Relaxed structures: Ga2Al2As3Sb

Films of Ga2Al2As3Sb with (11-20) faces were cut to different thicknesses. Each has the bulk's composition, and bare surfaces. Indices refer to the conventional cell of the ordered crystal (R3m). The in-plane lattice was held at the bulk's, and all atoms relaxed.

Ga2Al2As3Sb (R3m), relaxed in PBEsol (VASP):
{"group": "R3m", "cell": {"a": 4.091, "c": 40.154}, "sites": [["Al", "3a", 0, 0, 0.5015], ["Al", "3a", 0, 0, 0.7538], ["As", "3a", 0, 0, 0.1875], ["As", "3a", 0, 0, 0.44], ["As", "3a", 0, 0, 0.935], ["Ga", "3a", 0, 0, 0.2489], ["Ga", "3a", 0, 0, 0.9958], ["Sb", "3a", 0, 0, 0.6875]]}

The (11-20) surface of Ga2Al2As3Sb (R3m), 4.1 Å film, relaxed in PBEsol (VASP):
16
Lattice="13.5914 0.0001 0 -1.2315 6.9781 0 0 0 15.0456" pbc="T T F"
Sb 0.702 1.562 6.03
As 10.548 3.3 6.322
As 6.906 4.973 6.323
As 3.255 6.712 6.316
Al 3.08 1.508 7.245
Ga 12.794 3.346 7.269
Ga 9.14 5.038 7.285
Al 5.49 6.709 7.292
Ga 9.755 1.549 7.761
Al 6.106 3.219 7.754
Al 2.465 4.997 7.801
Ga 12.178 6.835 7.777
As 7.522 1.484 8.723
As 3.87 3.223 8.729
As 9.932 6.789 8.724
Sb 0.086 5.051 9.015

The (11-20) surface of Ga2Al2As3Sb (R3m), 6.1 Å film, relaxed in PBEsol (VASP):
24
Lattice="13.5914 0.0001 0 -1.2315 6.9781 0 0 0 17.0913" pbc="T T F"
Sb 0.603 1.223 6.075
As 10.381 3.029 6.317
As 6.798 4.789 6.333
As 3.186 6.539 6.31
Ga 12.754 3.286 6.798
Al 3.118 1.536 6.919
Ga 9.136 5.03 6.959
Al 5.514 6.767 6.968
Ga 0.011 0.317 8.546
As 7.501 1.514 8.546
Ga 9.951 1.977 8.546
As 3.852 3.25 8.546
Al 6.309 3.725 8.546
Sb 0.102 5.005 8.546
Al 2.747 5.517 8.546
As 9.928 6.757 8.546
Ga 9.136 5.03 10.132
Al 5.514 6.767 10.124
Al 3.118 1.536 10.172
Ga 12.754 3.286 10.293
As 10.381 3.029 10.774
As 6.798 4.789 10.758
As 3.186 6.539 10.782
Sb 0.603 1.223 11.017

The (11-20) surface of Ga2Al2As3Sb (R3m), 8.2 Å film, relaxed in PBEsol (VASP):
32
Lattice="13.5914 0.0001 0 -1.2315 6.9781 0 0 0 19.1369" pbc="T T F"
Sb 0.619 1.249 5.94
As 10.367 3.017 6.33
As 6.792 4.797 6.324
As 3.195 6.541 6.335
Ga 12.738 3.2 6.877
Al 3.061 1.469 7.028
Ga 9.099 4.974 7.068
Al 5.494 6.71 7.121
Ga 13.539 0.185 8.289
Al 6.275 3.633 8.433
Al 2.681 5.397 8.45
Ga 9.929 1.884 8.482
As 3.835 3.184 8.594
Sb 0.05 4.925 8.609
As 9.901 6.688 8.589
As 7.485 1.462 8.651
Sb 0.666 1.436 10.528
As 10.516 3.199 10.547
As 6.869 4.952 10.486
As 3.22 6.673 10.543
Al 6.891 0.144 10.704
Al 3.297 1.908 10.687
Ga 9.313 5.373 10.654
Ga 12.923 3.674 10.847
Al 6.109 3.221 12.016
Ga 9.714 1.485 12.069
Al 2.446 4.959 12.109
Ga 12.122 6.689 12.26
As 7.407 1.308 12.813
As 3.811 3.052 12.802
As 9.751 6.506 12.807
Sb 0.004 4.738 13.197

The (11-20) surface of Ga2Al2As3Sb (R3m), 10.2 Å film, relaxed in PBEsol (VASP):
40
Lattice="13.5914 0.0001 0 -1.2315 6.9781 0 0 0 21.1825" pbc="T T F"
Sb 0.601 1.179 5.972
As 10.331 2.975 6.346
As 6.772 4.757 6.377
As 3.178 6.512 6.356
Ga 12.715 3.165 6.789
Al 3.052 1.449 7.02
Ga 9.087 4.946 7.069
Al 5.478 6.691 7.104
Ga 13.533 0.162 8.355
Ga 9.913 1.87 8.523
Al 6.275 3.622 8.512
Sb 0.053 4.908 8.459
Al 2.676 5.386 8.49
As 7.481 1.452 8.602
As 3.835 3.181 8.565
As 9.888 6.678 8.574
Al 6.888 0.103 10.591
Sb 0.653 1.383 10.591
Al 3.289 1.86 10.591
As 10.466 3.138 10.591
Ga 12.872 3.6 10.591
As 6.843 4.886 10.591
Ga 9.297 5.339 10.591
As 3.214 6.622 10.591
As 7.481 1.452 12.58
As 3.835 3.181 12.618
As 9.888 6.678 12.609
Ga 9.913 1.87 12.659
Al 6.275 3.622 12.671
Sb 0.053 4.908 12.724
Al 2.676 5.386 12.692
Ga 13.533 0.162 12.828
Ga 9.087 4.946 14.113
Al 5.478 6.691 14.079
Al 3.052 1.449 14.162
Ga 12.715 3.165 14.394
As 10.331 2.975 14.836
As 6.772 4.757 14.806
As 3.178 6.512 14.826
Sb 0.601 1.179 15.21
